Relaxed structures: Hf3Zr2S4Se6

Sheets with different numbers of layers were taken from layered Hf3Zr2S4Se6, stacked as in the bulk. Each sheet stands free in vacuum, and its atoms and in-plane lattice relaxed.

Hf3Zr2S4Se6 (Cm), relaxed in rVV10 (our DFT code):
{"group": "Cm", "cell": {"a": 13.813, "b": 3.756, "c": 14.334, "beta": 93.18}, "sites": [["Hf", "2a", 0.0971, 0.5, 0.795], ["Hf", "2a", 0.1985, 0, 0.6025], ["Hf", "2a", 0.4002, 0, 0.2001], ["S", "2a", 0.0371, 0, 0.6839], ["S", "2a", 0.1383, 0.5, 0.4897], ["S", "2a", 0.2592, 0.5, 0.7145], ["S", "2a", 0.4377, 0, 0.8791], ["Se", "2a", 0.0693, 0.5, 0.1159], ["Se", "2a", 0.1712, 0, 0.9149], ["Se", "2a", 0.2278, 0, 0.2821], ["Se", "2a", 0.3265, 0.5, 0.0802], ["Se", "2a", 0.3723, 0, 0.5251], ["Se", "2a", 0.4714, 0.5, 0.3199], ["Zr", "2a", 0.298, 0.5, 0.4039], ["Zr", "2a", 0.4954, 0.5, 0.9932]]}

Hf3Zr2S4Se6 (Cm), relaxed in r2SCAN+D3(BJ) (our DFT code):
{"group": "Cm", "cell": {"a": 13.796, "b": 3.717, "c": 14.225, "beta": 92.6}, "sites": [["Hf", "2a", 0.0981, 0.5, 0.7955], ["Hf", "2a", 0.198, 0, 0.6023], ["Hf", "2a", 0.3997, 0, 0.1998], ["S", "2a", 0.0387, 0, 0.6852], ["S", "2a", 0.1392, 0.5, 0.4904], ["S", "2a", 0.258, 0.5, 0.7135], ["S", "2a", 0.4399, 0, 0.8802], ["Se", "2a", 0.0674, 0.5, 0.1156], ["Se", "2a", 0.1698, 0, 0.914], ["Se", "2a", 0.2296, 0, 0.2828], ["Se", "2a", 0.3287, 0.5, 0.0812], ["Se", "2a", 0.3696, 0, 0.5238], ["Se", "2a", 0.4689, 0.5, 0.3184], ["Zr", "2a", 0.2979, 0.5, 0.4036], ["Zr", "2a", 0.4965, 0.5, 0.9938]]}

A sheet of Hf3Zr2S4Se6 (Cm), 1 layer, relaxed in HSE06+D3 (VASP):
15
Lattice="16.1614 -0.0005 0 -0.426 3.6869 0 0 0 16.2639" pbc="T T F"
Se 10.625 1.228 6.482
Se 13.648 3.445 6.512
S 4.225 0.488 6.725
S 0.926 1.975 6.737
S 7.15 2.694 6.686
Zr 9.298 2.943 8.045
Zr 0.053 0.006 8.11
Hf 6.334 0.732 8.095
Hf 12.763 1.475 8.071
Hf 3.019 2.217 8.144
S 5.125 2.46 9.523
Se 11.472 3.194 9.624
Se 2.18 0.252 9.741
Se 8.466 0.978 9.669
Se 14.864 1.718 9.681

A sheet of Hf3Zr2S4Se6 (Cm), 1 layer, relaxed in rVV10 (our DFT code):
15
Lattice="16.3671 -0.0022 0 -0.4319 3.7372 0 0 0 16.2639" pbc="T T F"
Se 10.761 1.243 6.452
Se 13.823 3.491 6.482
S 4.278 0.494 6.706
S 0.935 2.002 6.72
S 7.243 2.731 6.667
Zr 9.414 2.981 8.036
Zr 0.053 0.006 8.101
Hf 6.416 0.741 8.096
Hf 12.926 1.494 8.074
Hf 3.055 2.247 8.139
S 5.19 2.493 9.542
Se 8.579 0.991 9.695
Se 15.057 1.74 9.708
Se 11.613 3.235 9.653
Se 2.203 0.255 9.771

A sheet of Hf3Zr2S4Se6 (Cm), 1 layer, relaxed in r2SCAN+D3(BJ) (our DFT code):
15
Lattice="16.2251 -0.0013 0 -0.4279 3.7031 0 0 0 16.2639" pbc="T T F"
Se 10.667 1.233 6.484
Se 13.701 3.46 6.512
S 4.243 0.49 6.723
S 0.93 1.984 6.736
S 7.179 2.706 6.686
Zr 9.334 2.955 8.046
Zr 0.053 0.006 8.107
Hf 6.359 0.735 8.097
Hf 12.813 1.481 8.071
Hf 3.03 2.226 8.141
S 5.143 2.471 9.525
Se 11.517 3.207 9.625
Se 2.188 0.253 9.74
Se 8.499 0.982 9.67
Se 14.924 1.725 9.68

A sheet of Hf3Zr2S4Se6 (Cm), 2 layers, relaxed in HSE06+D3 (VASP):
30
Lattice="16.1487 -0.0003 0 -0.4257 3.6836 0 0 0 22.3462" pbc="T T F"
Se 10.612 1.226 6.403
Se 13.638 3.442 6.397
S 4.256 0.492 6.635
S 0.952 1.976 6.612
S 7.156 2.693 6.628
Zr 0.067 0.008 7.976
Hf 6.344 0.733 8.04
Hf 12.764 1.475 7.967
Hf 3.033 2.217 8.04
Zr 9.304 2.942 7.982
S 5.117 2.458 9.456
Se 11.492 3.194 9.533
Se 2.181 0.252 9.622
Se 8.476 0.979 9.607
Se 14.878 1.719 9.553
Se 0.87 1.967 12.724
Se 13.604 3.438 12.703
S 4.317 0.499 12.884
S 10.578 1.222 12.852
S 7.213 2.7 12.854
Hf 9.312 2.943 14.243
Hf 0.011 0.001 14.298
Hf 6.423 0.742 14.267
Zr 12.699 1.467 14.257
Zr 3.035 2.217 14.274
S 8.519 0.984 15.66
Se 14.865 1.718 15.85
Se 2.138 0.247 15.868
Se 5.178 2.465 15.878
Se 11.412 3.185 15.86

A sheet of Hf3Zr2S4Se6 (Cm), 2 layers, relaxed in rVV10 (our DFT code):
30
Lattice="16.3605 -0.0021 0 -0.4317 3.7355 0 0 0 22.3462" pbc="T T F"
Se 13.81 3.489 6.443
Se 10.741 1.241 6.465
S 4.321 0.499 6.708
S 0.968 2.005 6.667
S 7.245 2.73 6.717
Zr 0.066 0.008 8.032
Hf 12.926 1.494 8.049
Hf 3.072 2.248 8.118
Zr 9.42 2.981 8.073
Hf 6.427 0.743 8.151
S 5.173 2.491 9.584
Se 2.199 0.254 9.729
Se 8.594 0.993 9.739
Se 15.08 1.743 9.651
Se 11.641 3.238 9.652
Se 0.87 1.993 12.629
Se 13.786 3.486 12.614
S 10.736 1.241 12.736
S 7.314 2.738 12.716
S 4.365 0.504 12.755
Hf 6.507 0.752 14.141
Hf 9.439 2.983 14.14
Hf 0.017 0.002 14.25
Zr 12.866 1.487 14.184
Zr 3.079 2.249 14.169
S 8.626 0.997 15.567
Se 2.189 0.253 15.814
Se 15.053 1.74 15.823
Se 5.254 2.5 15.794
Se 11.55 3.227 15.811

A sheet of Hf3Zr2S4Se6 (Cm), 2 layers, relaxed in r2SCAN+D3(BJ) (our DFT code):
30
Lattice="16.2088 -0.0012 0 -0.4275 3.6991 0 0 0 22.3462" pbc="T T F"
Se 10.645 1.23 6.491
Se 13.683 3.455 6.473
S 4.278 0.494 6.717
S 0.959 1.985 6.684
S 7.179 2.704 6.723
Zr 0.067 0.008 8.044
Hf 12.808 1.48 8.046
Hf 6.366 0.736 8.137
Hf 3.044 2.226 8.117
Zr 9.336 2.953 8.074
Se 14.936 1.726 9.624
S 5.128 2.467 9.553
Se 11.536 3.207 9.618
Se 2.185 0.252 9.697
Se 8.508 0.983 9.701
Se 13.657 3.452 12.641
Se 0.864 1.974 12.656
S 4.33 0.5 12.785
S 10.629 1.228 12.764
S 7.245 2.711 12.751
Hf 0.014 0.002 14.238
Hf 6.448 0.745 14.162
Zr 12.747 1.473 14.189
Zr 3.049 2.227 14.181
Hf 9.349 2.955 14.151
S 8.547 0.988 15.565
Se 2.159 0.25 15.787
Se 14.919 1.724 15.788
Se 5.203 2.476 15.779
Se 11.444 3.197 15.786
